Relaxed structures: GaAl7P2As6

Biaxial strain was applied to GaAl7P2As6 in the (100) plane. Positive strain is tensile. Indices refer to the conventional cell of the ordered crystal (Pm). The atoms and the rest of the lattice relaxed, so that the only stress is the imposed one.

GaAl7P2As6 (Pm), -2% biaxial strain in the (100) plane, relaxed in HSE06 (VASP):
{"group": "Pm", "cell": {"a": 6.971, "b": 3.897, "c": 12.917, "beta": 99.09}, "sites": [["Al", "1a", 0.257, 0, 0.7476], ["Al", "1a", 0.5029, 0, 0.5056], ["Al", "1a", 0.75, 0, 0.2501], ["Al", "1b", 0.0014, 0.5, 0.5006], ["Al", "1b", 0.2506, 0.5, 0.2487], ["Al", "1b", 0.5063, 0.5, 0.9972], ["Al", "1b", 0.7446, 0.5, 0.7511], ["As", "1a", 0.0595, 0, 0.1858], ["As", "1a", 0.3125, 0, 0.9367], ["As", "1a", 0.8112, 0, 0.4395], ["As", "1b", 0.0609, 0.5, 0.6897], ["As", "1b", 0.314, 0.5, 0.4397], ["As", "1b", 0.5623, 0.5, 0.1868], ["Ga", "1a", 0.9923, 0, 0.9946], ["P", "1a", 0.5645, 0, 0.6904], ["P", "1b", 0.81, 0.5, 0.9358]]}

GaAl7P2As6 (Pm), -2% biaxial strain in the (100) plane, relaxed in PBEsol (VASP):
{"group": "Pm", "cell": {"a": 6.98, "b": 3.901, "c": 12.926, "beta": 99.07}, "sites": [["Al", "1a", 0.2572, 0, 0.7475], ["Al", "1a", 0.503, 0, 0.5059], ["Al", "1a", 0.75, 0, 0.25], ["Al", "1b", 0.0014, 0.5, 0.5006], ["Al", "1b", 0.2505, 0.5, 0.2484], ["Al", "1b", 0.5066, 0.5, 0.997], ["Al", "1b", 0.7447, 0.5, 0.7514], ["As", "1a", 0.0591, 0, 0.1852], ["As", "1a", 0.3117, 0, 0.9369], ["As", "1a", 0.811, 0, 0.4396], ["As", "1b", 0.0607, 0.5, 0.6899], ["As", "1b", 0.314, 0.5, 0.4396], ["As", "1b", 0.5622, 0.5, 0.1866], ["Ga", "1a", 0.992, 0, 0.9944], ["P", "1a", 0.5649, 0, 0.6909], ["P", "1b", 0.811, 0.5, 0.9361]]}

GaAl7P2As6 (Pm), -2% biaxial strain in the (100) plane, relaxed in r2SCAN (VASP):
{"group": "Pm", "cell": {"a": 6.972, "b": 3.899, "c": 12.922, "beta": 99.08}, "sites": [["Al", "1a", 0.2567, 0, 0.7476], ["Al", "1a", 0.5028, 0, 0.5056], ["Al", "1a", 0.7499, 0, 0.2501], ["Al", "1b", 0.0012, 0.5, 0.5006], ["Al", "1b", 0.2507, 0.5, 0.2486], ["Al", "1b", 0.5062, 0.5, 0.9973], ["Al", "1b", 0.7448, 0.5, 0.7512], ["As", "1a", 0.0596, 0, 0.1858], ["As", "1a", 0.3125, 0, 0.9367], ["As", "1a", 0.8111, 0, 0.4394], ["As", "1b", 0.0608, 0.5, 0.6896], ["As", "1b", 0.3139, 0.5, 0.4396], ["As", "1b", 0.5623, 0.5, 0.1867], ["Ga", "1a", 0.9926, 0, 0.9948], ["P", "1a", 0.5645, 0, 0.6905], ["P", "1b", 0.8103, 0.5, 0.9359]]}

GaAl7P2As6 (Pm), -1% biaxial strain in the (100) plane, relaxed in HSE06 (VASP):
{"group": "Pm", "cell": {"a": 6.927, "b": 3.937, "c": 13.049, "beta": 99.56}, "sites": [["Al", "1a", 0.2565, 0, 0.7478], ["Al", "1a", 0.5025, 0, 0.5059], ["Al", "1a", 0.7498, 0, 0.2504], ["Al", "1b", 0.0008, 0.5, 0.5008], ["Al", "1b", 0.2505, 0.5, 0.249], ["Al", "1b", 0.506, 0.5, 0.9976], ["Al", "1b", 0.7443, 0.5, 0.7514], ["As", "1a", 0.0601, 0, 0.1855], ["As", "1a", 0.313, 0, 0.9364], ["As", "1a", 0.8113, 0, 0.4392], ["As", "1b", 0.0611, 0.5, 0.6893], ["As", "1b", 0.3143, 0.5, 0.4395], ["As", "1b", 0.5628, 0.5, 0.1865], ["Ga", "1a", 0.9922, 0, 0.9949], ["P", "1a", 0.5648, 0, 0.6902], ["P", "1b", 0.8101, 0.5, 0.9355]]}

GaAl7P2As6 (Pm), -1% biaxial strain in the (100) plane, relaxed in PBEsol (VASP):
{"group": "Pm", "cell": {"a": 6.933, "b": 3.941, "c": 13.058, "beta": 99.56}, "sites": [["Al", "1a", 0.2568, 0, 0.7478], ["Al", "1a", 0.5026, 0, 0.5062], ["Al", "1a", 0.7497, 0, 0.2503], ["Al", "1b", 0.0009, 0.5, 0.5009], ["Al", "1b", 0.2502, 0.5, 0.2487], ["Al", "1b", 0.5062, 0.5, 0.9974], ["Al", "1b", 0.7443, 0.5, 0.7518], ["As", "1a", 0.0597, 0, 0.1849], ["As", "1a", 0.3123, 0, 0.9365], ["As", "1a", 0.8113, 0, 0.4392], ["As", "1b", 0.0609, 0.5, 0.6895], ["As", "1b", 0.3144, 0.5, 0.4394], ["As", "1b", 0.5627, 0.5, 0.1864], ["Ga", "1a", 0.9918, 0, 0.9947], ["P", "1a", 0.5653, 0, 0.6906], ["P", "1b", 0.811, 0.5, 0.9358]]}

GaAl7P2As6 (Pm), -1% biaxial strain in the (100) plane, relaxed in r2SCAN (VASP):
{"group": "Pm", "cell": {"a": 6.927, "b": 3.939, "c": 13.054, "beta": 99.56}, "sites": [["Al", "1a", 0.2564, 0, 0.7479], ["Al", "1a", 0.5025, 0, 0.5058], ["Al", "1a", 0.7497, 0, 0.2503], ["Al", "1b", 0.0007, 0.5, 0.5008], ["Al", "1b", 0.2504, 0.5, 0.2489], ["Al", "1b", 0.5059, 0.5, 0.9977], ["Al", "1b", 0.7444, 0.5, 0.7515], ["As", "1a", 0.06, 0, 0.1855], ["As", "1a", 0.313, 0, 0.9364], ["As", "1a", 0.8114, 0, 0.4391], ["As", "1b", 0.0611, 0.5, 0.6892], ["As", "1b", 0.3143, 0.5, 0.4394], ["As", "1b", 0.5628, 0.5, 0.1865], ["Ga", "1a", 0.9924, 0, 0.995], ["P", "1a", 0.5648, 0, 0.6902], ["P", "1b", 0.8103, 0.5, 0.9356]]}

GaAl7P2As6 (Pm), +1% biaxial strain in the (100) plane, relaxed in HSE06 (VASP):
{"group": "Pm", "cell": {"a": 6.842, "b": 4.017, "c": 13.313, "beta": 100.55}, "sites": [["Al", "1a", 0.2556, 0, 0.7482], ["Al", "1a", 0.5018, 0, 0.5065], ["Al", "1a", 0.7492, 0, 0.2507], ["Al", "1b", 0.2501, 0.5, 0.2496], ["Al", "1b", 0.5055, 0.5, 0.998], ["Al", "1b", 0.7436, 0.5, 0.752], ["Al", "1b", 0.9997, 0.5, 0.5011], ["As", "1a", 0.061, 0, 0.1853], ["As", "1a", 0.3141, 0, 0.9358], ["As", "1a", 0.8116, 0, 0.4386], ["As", "1b", 0.0614, 0.5, 0.6885], ["As", "1b", 0.315, 0.5, 0.4392], ["As", "1b", 0.5636, 0.5, 0.1859], ["Ga", "1a", 0.9921, 0, 0.9955], ["P", "1a", 0.5652, 0, 0.6899], ["P", "1b", 0.8104, 0.5, 0.9351]]}

GaAl7P2As6 (Pm), +1% biaxial strain in the (100) plane, relaxed in PBEsol (VASP):
{"group": "Pm", "cell": {"a": 6.842, "b": 4.02, "c": 13.321, "beta": 100.61}, "sites": [["Al", "1a", 0.2558, 0, 0.7483], ["Al", "1a", 0.5019, 0, 0.5068], ["Al", "1a", 0.7492, 0, 0.2507], ["Al", "1b", 0.2499, 0.5, 0.2493], ["Al", "1b", 0.5057, 0.5, 0.998], ["Al", "1b", 0.7435, 0.5, 0.7523], ["Al", "1b", 0.9998, 0.5, 0.5012], ["As", "1a", 0.0607, 0, 0.1846], ["As", "1a", 0.3135, 0, 0.9359], ["As", "1a", 0.8115, 0, 0.4385], ["As", "1b", 0.0612, 0.5, 0.6887], ["As", "1b", 0.3151, 0.5, 0.4391], ["As", "1b", 0.5637, 0.5, 0.1859], ["Ga", "1a", 0.9916, 0, 0.9952], ["P", "1a", 0.5657, 0, 0.6902], ["P", "1b", 0.8112, 0.5, 0.9354]]}

GaAl7P2As6 (Pm), +1% biaxial strain in the (100) plane, relaxed in r2SCAN (VASP):
{"group": "Pm", "cell": {"a": 6.843, "b": 4.018, "c": 13.317, "beta": 100.56}, "sites": [["Al", "1a", 0.2556, 0, 0.7483], ["Al", "1a", 0.5018, 0, 0.5064], ["Al", "1a", 0.7493, 0, 0.2507], ["Al", "1b", 0.25, 0.5, 0.2495], ["Al", "1b", 0.5054, 0.5, 0.9983], ["Al", "1b", 0.7437, 0.5, 0.752], ["Al", "1b", 0.9998, 0.5, 0.5011], ["As", "1a", 0.061, 0, 0.1851], ["As", "1a", 0.3141, 0, 0.9359], ["As", "1a", 0.8117, 0, 0.4386], ["As", "1b", 0.0614, 0.5, 0.6886], ["As", "1b", 0.3149, 0.5, 0.4392], ["As", "1b", 0.5637, 0.5, 0.1861], ["Ga", "1a", 0.992, 0, 0.9953], ["P", "1a", 0.5652, 0, 0.6899], ["P", "1b", 0.8102, 0.5, 0.9351]]}

GaAl7P2As6 (Pm), +2% biaxial strain in the (100) plane, relaxed in HSE06 (VASP):
{"group": "Pm", "cell": {"a": 6.802, "b": 4.056, "c": 13.444, "beta": 101.06}, "sites": [["Al", "1a", 0.2552, 0, 0.7484], ["Al", "1a", 0.5015, 0, 0.5067], ["Al", "1a", 0.7489, 0, 0.2508], ["Al", "1b", 0.25, 0.5, 0.2499], ["Al", "1b", 0.5053, 0.5, 0.9982], ["Al", "1b", 0.7433, 0.5, 0.7522], ["Al", "1b", 0.9993, 0.5, 0.5012], ["As", "1a", 0.0615, 0, 0.1852], ["As", "1a", 0.3146, 0, 0.9356], ["As", "1a", 0.8117, 0, 0.4383], ["As", "1b", 0.0615, 0.5, 0.6882], ["As", "1b", 0.3153, 0.5, 0.4391], ["As", "1b", 0.5639, 0.5, 0.1857], ["Ga", "1a", 0.992, 0, 0.9957], ["P", "1a", 0.5654, 0, 0.6897], ["P", "1b", 0.8105, 0.5, 0.9349]]}

GaAl7P2As6 (Pm), +2% biaxial strain in the (100) plane, relaxed in PBEsol (VASP):
{"group": "Pm", "cell": {"a": 6.798, "b": 4.06, "c": 13.454, "beta": 101.17}, "sites": [["Al", "1a", 0.2554, 0, 0.7485], ["Al", "1a", 0.5016, 0, 0.507], ["Al", "1a", 0.749, 0, 0.2508], ["Al", "1b", 0.2498, 0.5, 0.2496], ["Al", "1b", 0.5056, 0.5, 0.9983], ["Al", "1b", 0.7431, 0.5, 0.7525], ["Al", "1b", 0.9992, 0.5, 0.5013], ["As", "1a", 0.0613, 0, 0.1844], ["As", "1a", 0.314, 0, 0.9357], ["As", "1a", 0.8116, 0, 0.4383], ["As", "1b", 0.0613, 0.5, 0.6883], ["As", "1b", 0.3153, 0.5, 0.439], ["As", "1b", 0.5641, 0.5, 0.1856], ["Ga", "1a", 0.9916, 0, 0.9954], ["P", "1a", 0.5659, 0, 0.69], ["P", "1b", 0.8112, 0.5, 0.9351]]}

GaAl7P2As6 (Pm), +2% biaxial strain in the (100) plane, relaxed in r2SCAN (VASP):
{"group": "Pm", "cell": {"a": 6.804, "b": 4.058, "c": 13.449, "beta": 101.08}, "sites": [["Al", "1a", 0.2552, 0, 0.7485], ["Al", "1a", 0.5016, 0, 0.5066], ["Al", "1a", 0.7491, 0, 0.2508], ["Al", "1b", 0.25, 0.5, 0.2497], ["Al", "1b", 0.5052, 0.5, 0.9985], ["Al", "1b", 0.7434, 0.5, 0.7522], ["Al", "1b", 0.9993, 0.5, 0.5013], ["As", "1a", 0.0615, 0, 0.185], ["As", "1a", 0.3146, 0, 0.9357], ["As", "1a", 0.8118, 0, 0.4383], ["As", "1b", 0.0616, 0.5, 0.6883], ["As", "1b", 0.3152, 0.5, 0.4391], ["As", "1b", 0.5641, 0.5, 0.1859], ["Ga", "1a", 0.9919, 0, 0.9955], ["P", "1a", 0.5654, 0, 0.6897], ["P", "1b", 0.8102, 0.5, 0.9349]]}

GaAl7P2As6 (Pm), +2% biaxial strain in the (100) plane, other dimensions held, relaxed in HSE06 (VASP):
{"group": "Pm", "cell": {"a": 6.888, "b": 4.056, "c": 13.444, "beta": 100.24}, "sites": [["Al", "1a", 0.2555, 0, 0.7483], ["Al", "1a", 0.5016, 0, 0.5064], ["Al", "1a", 0.7488, 0, 0.2508], ["Al", "1b", 0.2498, 0.5, 0.2497], ["Al", "1b", 0.5053, 0.5, 0.9982], ["Al", "1b", 0.7435, 0.5, 0.752], ["Al", "1b", 0.9995, 0.5, 0.5012], ["As", "1a", 0.0612, 0, 0.1853], ["As", "1a", 0.3145, 0, 0.9357], ["As", "1a", 0.812, 0, 0.4385], ["As", "1b", 0.0618, 0.5, 0.6884], ["As", "1b", 0.3152, 0.5, 0.4392], ["As", "1b", 0.5638, 0.5, 0.186], ["Ga", "1a", 0.992, 0, 0.9955], ["P", "1a", 0.5653, 0, 0.6897], ["P", "1b", 0.8103, 0.5, 0.935]]}

GaAl7P2As6 (Pm), +2% biaxial strain in the (100) plane, other dimensions held, relaxed in PBEsol (VASP):
{"group": "Pm", "cell": {"a": 6.891, "b": 4.06, "c": 13.453, "beta": 100.27}, "sites": [["Al", "1a", 0.2556, 0, 0.7483], ["Al", "1a", 0.5017, 0, 0.5068], ["Al", "1a", 0.7488, 0, 0.2507], ["Al", "1b", 0.2496, 0.5, 0.2494], ["Al", "1b", 0.5054, 0.5, 0.9981], ["Al", "1b", 0.7433, 0.5, 0.7523], ["Al", "1b", 0.9996, 0.5, 0.5012], ["As", "1a", 0.0609, 0, 0.1846], ["As", "1a", 0.3139, 0, 0.9358], ["As", "1a", 0.812, 0, 0.4385], ["As", "1b", 0.0617, 0.5, 0.6885], ["As", "1b", 0.3154, 0.5, 0.4391], ["As", "1b", 0.5639, 0.5, 0.1859], ["Ga", "1a", 0.9915, 0, 0.9953], ["P", "1a", 0.5658, 0, 0.69], ["P", "1b", 0.811, 0.5, 0.9352]]}

GaAl7P2As6 (Pm), +2% biaxial strain in the (100) plane, other dimensions held, relaxed in r2SCAN (VASP):
{"group": "Pm", "cell": {"a": 6.889, "b": 4.058, "c": 13.449, "beta": 100.25}, "sites": [["Al", "1a", 0.2554, 0, 0.7484], ["Al", "1a", 0.5017, 0, 0.5064], ["Al", "1a", 0.749, 0, 0.2508], ["Al", "1b", 0.2498, 0.5, 0.2495], ["Al", "1b", 0.505, 0.5, 0.9984], ["Al", "1b", 0.7436, 0.5, 0.752], ["Al", "1b", 0.9996, 0.5, 0.5012], ["As", "1a", 0.0612, 0, 0.1852], ["As", "1a", 0.3144, 0, 0.9358], ["As", "1a", 0.8122, 0, 0.4385], ["As", "1b", 0.0619, 0.5, 0.6884], ["As", "1b", 0.3152, 0.5, 0.4392], ["As", "1b", 0.564, 0.5, 0.1861], ["Ga", "1a", 0.9917, 0, 0.9954], ["P", "1a", 0.5653, 0, 0.6897], ["P", "1b", 0.8099, 0.5, 0.935]]}
